Relaxed structures: Lu2Si2O7

In Lu2Si2O7, a fraction x of the Lu atoms was replaced by Al. Every composition used one cell of 11 atoms with 2 of these sites, and the atoms and the lattice relaxed.

Lu2Si2O7 (C2/m), relaxed in AM05 (VASP):
{"group": "C2/m", "cell": {"a": 6.748, "b": 8.86, "c": 4.75, "beta": 102.11}, "sites": [["Lu", "4g", 0, 0.3081, 0], ["O", "2c", 0, 0, 0.5], ["O", "4i", 0.1134, 0.5, 0.2848], ["O", "8j", 0.236, 0.1521, 0.218], ["Si", "4i", 0.2208, 0, 0.4101]]}

Lu2Si2O7 (C2/m), relaxed in BLYP (SIESTA):
{"group": "C2/m", "cell": {"a": 6.877, "b": 9.025, "c": 4.811, "beta": 102.43}, "sites": [["Lu", "4g", 0, 0.3084, 0], ["O", "2c", 0, 0, 0.5], ["O", "4i", 0.1137, 0.5, 0.2861], ["O", "8j", 0.2347, 0.1516, 0.2171], ["Si", "4i", 0.2194, 0, 0.4089]]}

LuAlSi2O7 (C2), relaxed in PBEsol (our DFT code):
{"group": "C2", "cell": {"a": 6.436, "b": 8.218, "c": 4.571, "beta": 100.64}, "sites": [["Al", "2a", 0, 0.3212, 0], ["Lu", "2a", 0, 0.7134, 0], ["O", "2b", 0, 0.9288, 0.5], ["O", "4c", 0.1131, 0.5063, 0.2691], ["O", "4c", 0.1931, 0.1668, 0.2253], ["O", "4c", 0.2238, 0.3473, 0.7958], ["Si", "4c", 0.2237, 0.9978, 0.4145]]}

LuAlSi2O7 (C2), relaxed in AM05 (VASP):
{"group": "C2", "cell": {"a": 6.443, "b": 8.248, "c": 4.585, "beta": 100.71}, "sites": [["Al", "2a", 0, 0.3212, 0], ["Lu", "2a", 0, 0.7122, 0], ["O", "2b", 0, 0.9303, 0.5], ["O", "4c", 0.113, 0.5057, 0.2702], ["O", "4c", 0.1927, 0.1666, 0.2249], ["O", "4c", 0.2245, 0.348, 0.7974], ["Si", "4c", 0.2235, 0.9978, 0.4136]]}

LuAlSi2O7 (C2), relaxed in r2SCAN+D3(BJ)-ATM (our DFT code):
{"group": "C2", "cell": {"a": 6.444, "b": 8.174, "c": 4.549, "beta": 100.65}, "sites": [["Al", "2a", 0, 0.3214, 0], ["Lu", "2a", 0, 0.7148, 0], ["O", "2b", 0, 0.9266, 0.5], ["O", "4c", 0.1157, 0.5065, 0.269], ["O", "4c", 0.19, 0.1662, 0.2271], ["O", "4c", 0.2225, 0.3485, 0.7951], ["Si", "4c", 0.2222, 0.9974, 0.4158]]}

LuAlSi2O7 (C2), relaxed in BLYP (SIESTA):
{"group": "C2", "cell": {"a": 6.562, "b": 8.412, "c": 4.651, "beta": 100.97}, "sites": [["Al", "2a", 0, 0.3203, 0], ["Lu", "2a", 0, 0.7107, 0], ["O", "2b", 0, 0.9289, 0.5], ["O", "4c", 0.1138, 0.5057, 0.272], ["O", "4c", 0.1918, 0.1664, 0.2264], ["O", "4c", 0.2267, 0.3499, 0.8], ["Si", "4c", 0.2215, 0.9981, 0.4128]]}

Al2Si2O7 (C2/m), relaxed in AM05 (VASP):
{"group": "C2/m", "cell": {"a": 5.801, "b": 8.153, "c": 4.658, "beta": 101.34}, "sites": [["Al", "4g", 0, 0.3118, 0], ["O", "2c", 0, 0, 0.5], ["O", "4i", 0.078, 0.5, 0.2705], ["O", "8j", 0.2322, 0.1711, 0.2009], ["Si", "4i", 0.2455, 0, 0.3938]]}

Al2Si2O7 (C2/m), relaxed in r2SCAN+D3(BJ)-ATM (our DFT code):
{"group": "C2/m", "cell": {"a": 5.986, "b": 7.956, "c": 4.623, "beta": 103.84}, "sites": [["Al", "4g", 0, 0.3136, 0], ["O", "2c", 0, 0, 0.5], ["O", "4i", 0.0864, 0.5, 0.2667], ["O", "8j", 0.2312, 0.1705, 0.2039], ["Si", "4i", 0.2341, 0, 0.4002]]}
